Relaxed structures: IrCo2CuAl2

In IrCo2CuAl2, every Ir atom was replaced by Ni, Rh or Ag. Each began in the structure of IrCo2CuAl2, and the atoms and the lattice relaxed within its symmetry.

AgCo2CuAl2 (P-4m2), held on the lattice of IrCo2CuAl2, spin-polarized, relaxed in PBEsol (VASP):
{"group": "P-4m2", "cell": {"a": 4.14, "c": 10.525}, "sites": [["Ag", "2e", 0, 0, 0.1373], ["Al", "2g", 0, 0.5, 0.277], ["Al", "2g", 0, 0.5, 0.9931], ["Co", "2g", 0, 0.5, 0.5097], ["Co", "2g", 0, 0.5, 0.7239], ["Cu", "2e", 0, 0, 0.3871]]}
